Crystal record: Rb2Hg2TeSe (C2/m)

Rb2Hg2TeSe was modelled from NaHgSe (C2/m) by replacing 50% of the Se by Te in an ordered pattern, then replacing Na by Rb.

Method
We optimised the atoms and lattice with plane-wave r2SCAN in our DFT code, keeping the symmetry. We then ran the hybrid DSH+SOC (our DFT code) on the result. For comparison we relaxed it with PBEsol (our DFT code).

Computing times, on virtual CPUs of a shared AMD EPYC server
Method | k-points | One run
r2SCAN (our DFT code) | 4×3×4 | 1.7 min on 2 CPUs
PBEsol (our DFT code) | 4×3×4 | 87 s on 1 CPU
r2SCAN+SOC (our DFT code) | 4×3×4 | 2.2 min on 6 CPUs
DSH+SOC (our DFT code) | 2×2×2 | 10 min on 6 CPUs
One run is the wall time to compute the 12-atom cell from scratch, at fixed geometry with those k-points, plus any analysis of its bands, orbitals and charges, which differs between methods. One run of DSH+SOC (our DFT code) leaves out the run for its permittivity.

DSH is the doubly screened hybrid on PBE, with full exact exchange at short range, a share 1/ε∞ at long range, and a range that follows from the valence electrons' density. By the cell's electronic permittivity in r2SCAN, 1/ε∞ is 22.6%.

Structure
The crystal is monoclinic (C2/m). Its primitive cell in fractional coordinates:
a, b, c = 6.81, 8.689, 10.538 Å; α, β, γ = 115.94°, 108.85°, 90°
Rb 0.0789 0.8017 0.1577
Rb 0.5955 0.3768 0.1909
Rb 0.4211 0.6983 0.8423
Rb 0.9045 0.1232 0.8091
Te 0.39 0.2531 0.7799
Te 0.11 0.2469 0.2201
Se 0.8919 0.7246 0.7838
Se 0.6081 0.7754 0.2162
Hg 0.2945 0.9188 0.589
Hg 0.7999 0.4139 0.5998
Hg 0.2055 0.5812 0.411
Hg 0.7001 0.0861 0.4002

Properties
Property | r2SCAN | DSH+SOC | PBEsol
Band gap (eV) | 2.18 | 3.14 | 1.76
Formation energy (eV/atom) | −0.713 | n/a | −0.550
Volume per atom (Å³) | 43.60 | n/a | 41.78
Harmonic-mean electron mass (m_e) | 0.358 | n/a | 0.336
Long-wavelength refractive index | 2.10 | n/a | 2.26
Highest TO phonon at Γ (cm⁻¹) | 241 | n/a | 240

The hybrid HSE06 in the program VASP has no result, as its relaxation didn't settle in 14 steps. The hybrid HSE06 in our DFT code has no result, as its relaxation didn't settle in 14 steps.

Stability
At 0 K, r2SCAN finds a vibration that is very soft or unstable.